Relaxed structures: Cd5HgSe5Te

One point defect at a time was put into Cd5HgSe5Te: Se vacancy (site 3 of 5); Se vacancy (site 5 of 5). The perfect cell has 36 atoms. Its lattice was held, and the atoms relaxed.

Cd5HgSe5Te (Cm), relaxed in PBEsol (our DFT code):
{"group": "Cm", "cell": {"a": 16.096, "b": 4.36, "c": 10.365, "beta": 105.5}, "sites": [["Cd", "2a", 0.0466, 0, 0.6046], ["Cd", "2a", 0.112, 0, 0.2252], ["Cd", "2a", 0.224, 0.5, 0.9585], ["Cd", "2a", 0.2815, 0.5, 0.547], ["Cd", "2a", 0.391, 0, 0.2751], ["Hg", "2a", 0.4442, 0, 0.8895], ["Se", "2a", 0.0963, 0.5, 0.075], ["Se", "2a", 0.2666, 0, 0.3982], ["Se", "2a", 0.3196, 0, 0.0166], ["Se", "2a", 0.4283, 0.5, 0.7371], ["Se", "2a", 0.4847, 0.5, 0.343], ["Te", "2a", 0.1535, 0.5, 0.682]]}

A neutral Se vacancy (site 3 of 5) in Cd5HgSe5Te (Cm), 36-atom cell, relaxed in PBEsol (our DFT code):
35
Lattice="2.755 0 -9.9925 -8.0481 -6.5403 0.0124 -8.0481 6.5403 0.0124" pbc="T T T"
Cd -1.053 -2.18 -9.658
Cd -9.106 0.087 -9.627
Cd -1.058 2.093 -9.639
Hg -4.709 4.36 -8.803
Hg -4.968 -3.634 -8.582
Hg -4.968 -0.727 -8.582
Se -12.877 0.224 -7.458
Se -4.829 1.957 -7.47
Te -8.56 -4.351 -6.867
Te -8.56 -0.009 -6.867
Te -8.587 4.36 -6.823
Cd -6.831 -2.18 -6.516
Cd 1.019 0.007 -6.062
Cd -7.029 2.173 -6.049
Cd -11.063 -0.003 -5.554
Cd -3.015 2.183 -5.566
Cd -2.544 -2.18 -4.956
Se -11.276 -2.18 -4.061
Se -3.175 0.084 -3.88
Se -11.223 2.096 -3.867
Se -6.826 -2.18 -3.733
Se -14.885 0.021 -3.401
Se -6.837 2.159 -3.413
Cd -5.595 -4.274 -2.687
Cd -5.595 -0.086 -2.687
Cd -5.533 4.36 -2.73
Cd -9.205 -2.18 -2.4
Cd -1.116 0.058 -2.14
Cd -9.164 2.122 -2.128
Se -9.43 -4.261 -0.728
Se -9.43 -0.099 -0.728
Se -9.42 4.36 -0.691
Se -5.324 -4.291 -0.069
Se -13.178 -2.18 -0.125
Se -5.324 -0.07 -0.069

A neutral Se vacancy (site 5 of 5) in Cd5HgSe5Te (Cm), 36-atom cell, relaxed in PBEsol (our DFT code):
35
Lattice="2.755 0 -9.9925 -8.0481 -6.5403 0.0124 -8.0481 6.5403 0.0124" pbc="T T T"
Hg -3.603 -4.36 -9.816
Cd -0.935 2.18 -9.634
Cd -0.747 -1.731 -9.41
Cd -8.795 -0.449 -9.397
Hg -4.751 -0.145 -8.656
Hg -4.751 4.505 -8.656
Se -4.833 -2.458 -7.494
Se -12.881 0.278 -7.481
Se -4.898 2.18 -7.364
Te -8.688 -4.36 -6.82
Te -8.69 -0.022 -6.687
Te -8.69 4.383 -6.687
Cd -7.052 -2.234 -6.087
Cd 0.996 0.054 -6.1
Cd -7.142 2.18 -6.02
Cd -3.205 -2.194 -5.461
Cd -3.059 2.18 -5.455
Cd -11.253 0.014 -5.448
Se -11.311 -2.171 -3.966
Se -3.263 -0.009 -3.978
Se -11.372 2.18 -3.856
Se -6.918 -2.19 -3.427
Se -14.966 0.009 -3.415
Se -6.949 2.18 -3.387
Cd -5.599 -0.007 -2.75
Cd -5.599 4.367 -2.75
Cd -5.663 -4.36 -2.596
Cd -9.311 -2.258 -2.222
Cd -1.263 0.078 -2.234
Cd -9.324 2.18 -2.189
Se -9.332 -4.36 -0.666
Se -9.361 -0.032 -0.707
Se -9.361 4.393 -0.707
Se -13.257 -2.231 -0.137
Se -5.209 0.051 -0.15

A neutral Se vacancy (site 5 of 5) in Cd5HgSe5Te (Cm), 36-atom cell, relaxed in r2SCAN (VASP):
35
Lattice="2.7802 0 -10.0878 -8.1271 -6.6039 0.011 -8.1271 6.6039 0.011" pbc="T T T"
Hg -3.414 -4.403 -9.975
Cd -0.937 2.201 -9.721
Cd -0.767 -1.758 -9.514
Cd -8.894 -0.443 -9.503
Hg -4.803 -0.151 -8.709
Hg -4.803 4.554 -8.709
Se -4.91 -2.46 -7.534
Se -13.037 0.259 -7.523
Se -4.955 2.201 -7.425
Te -8.783 -4.403 -6.875
Te -8.794 -0.008 -6.772
Te -8.794 4.411 -6.772
Cd 0.974 0.036 -6.156
Cd -7.153 -2.237 -6.145
Cd -7.223 2.201 -6.077
Cd -3.243 -2.195 -5.517
Cd -11.37 -0.006 -5.506
Cd -3.095 2.201 -5.5
Se -11.424 -2.197 -3.993
Se -3.297 -0.005 -4.004
Se -11.445 2.201 -3.921
Se -7.002 -2.193 -3.456
Se -15.129 -0.008 -3.445
Se -7.019 2.201 -3.422
Cd -5.716 -4.403 -2.794
Cd -5.653 0.002 -2.766
Cd -5.653 4.401 -2.766
Cd -9.414 -2.291 -2.219
Cd -1.287 0.09 -2.23
Cd -9.407 2.201 -2.194
Se -9.418 -4.403 -0.657
Se -9.461 -0.029 -0.712
Se -9.461 4.432 -0.712
Se -13.388 -2.253 -0.135
Se -5.261 0.051 -0.145
